Relaxed structures from a DFT study of interstitial C in As2Se3 (P21/c)

They can include metastable forms and reference structures, such as a clean host or a free molecule. Learned potentials proposed many of the starting structures, and made any amorphous part.

A periodic cell (As24CSe36), relaxed in HSE06:
61
Lattice="0 9.9959 0 0.1042 0 12.0943 12.9675 0 0.0064" pbc="T T T"
As 8.109 6.774 0.047
As 12.407 6.743 0.136
As 3.813 6.752 0.15
Se 8.764 8.807 1.116
Se 0.136 8.774 1.163
Se 4.43 8.804 1.183
Se 1.926 2.036 1.495
Se 10.601 2.027 1.482
Se 6.269 2.054 1.548
Se 2.299 5.912 1.849
Se 10.873 5.936 1.835
Se 6.605 5.968 1.79
As 1.682 8.007 2.836
As 6.062 8.079 2.805
As 10.299 8.05 2.809
As 0.527 3.037 3.205
As 9.224 3.047 3.201
As 4.922 3.096 3.267
Se 12.872 0.927 4.173
Se 4.361 0.984 4.244
Se 8.633 0.954 4.222
Se 0.268 7.005 4.534
Se 4.782 7.106 4.611
Se 8.94 7.102 4.586
Se 2.085 3.746 4.898
Se 10.765 3.809 4.883
Se 6.602 3.853 4.866
As 2.696 1.66 5.872
As 11.396 1.753 5.911
As 7.174 1.8 5.961
As 1.641 8.196 6.157
As 10.421 8.271 6.159
As 6.049 8.431 6.202
Se 2.19 6.165 7.247
Se 11.035 6.21 7.197
Se 5.814 5.409 7.296
C 6.663 6.954 7.317
Se 12.805 2.904 7.539
Se 4.058 2.747 7.552
Se 8.571 2.979 7.571
Se 4.405 9.04 7.886
Se 0.162 9.067 7.881
Se 8.992 9.152 7.889
As 8.072 7.044 8.628
As 3.808 6.926 8.853
As 12.553 6.966 8.897
As 2.715 1.835 9.34
As 11.4 1.934 9.266
As 7.12 2.003 9.263
Se 2.173 3.984 10.255
Se 10.834 4.045 10.256
Se 6.502 4.067 10.341
Se 6.83 7.977 10.521
Se 2.493 7.929 10.633
Se 11.145 7.952 10.62
Se 8.643 1.212 10.942
Se 4.362 1.163 10.959
Se 12.938 1.177 10.958
As 0.642 3.222 11.971
As 4.988 3.213 12.006
As 9.324 3.248 11.976

A periodic cell (As24CSe36, charge -1, atomic moments summing to 0.6 μB), relaxed in r2SCAN+rVV10:
61
Lattice="0 9.9959 0 0.1042 0 12.0943 12.9675 0 0.0064" pbc="T T T"
As 3.853 6.708 0.137
As 12.53 6.718 0.134
As 8.167 6.766 0.082
Se 8.814 8.817 1.11
Se 0.226 8.771 1.169
Se 4.493 8.774 1.153
Se 1.857 2.02 1.443
Se 6.184 1.978 1.452
Se 10.531 2.055 1.47
Se 6.662 5.891 1.795
Se 10.931 5.924 1.797
Se 2.352 5.88 1.867
As 6.093 8.002 2.817
As 1.738 7.98 2.905
As 10.32 8.016 2.85
As 0.48 3.121 3.13
As 4.752 2.982 3.16
As 9.1 3.076 3.165
Se 4.142 0.86 4.147
Se 8.572 0.941 4.176
Se 12.83 1.035 4.167
Se 4.681 6.992 4.535
Se 8.883 7.024 4.486
Se 0.317 6.957 4.576
Se 2.066 3.819 4.824
Se 6.297 3.772 4.85
Se 10.638 3.976 4.795
As 2.61 1.709 5.851
As 7.014 1.722 5.87
As 11.344 1.955 5.861
As 6.089 8.203 6.151
As 10.39 8.396 6.278
As 1.71 8.001 6.412
Se 2.685 5.935 7.188
Se 6.759 6.148 7.187
Se 10.951 6.268 7.185
Se 4.106 2.802 7.48
Se 8.379 2.966 7.492
Se 12.712 3.176 7.501
Se 12.394 9.683 7.559
C 0.439 8.176 7.822
Se 4.59 9.006 7.904
Se 8.72 9.161 7.903
As 12.703 6.701 8.85
As 4.1 6.859 8.901
As 8.279 7.011 8.877
As 2.685 1.852 9.21
As 7.024 1.922 9.233
As 11.309 2.078 9.2
Se 2.135 3.992 10.183
Se 6.402 4.038 10.211
Se 10.746 4.178 10.295
Se 2.565 7.842 10.55
Se 11.384 7.911 10.512
Se 6.828 7.974 10.596
Se 4.258 1.108 10.895
Se 8.633 1.197 10.889
Se 12.842 1.187 10.862
As 0.591 3.224 11.899
As 4.885 3.181 11.923
As 9.23 3.262 11.949
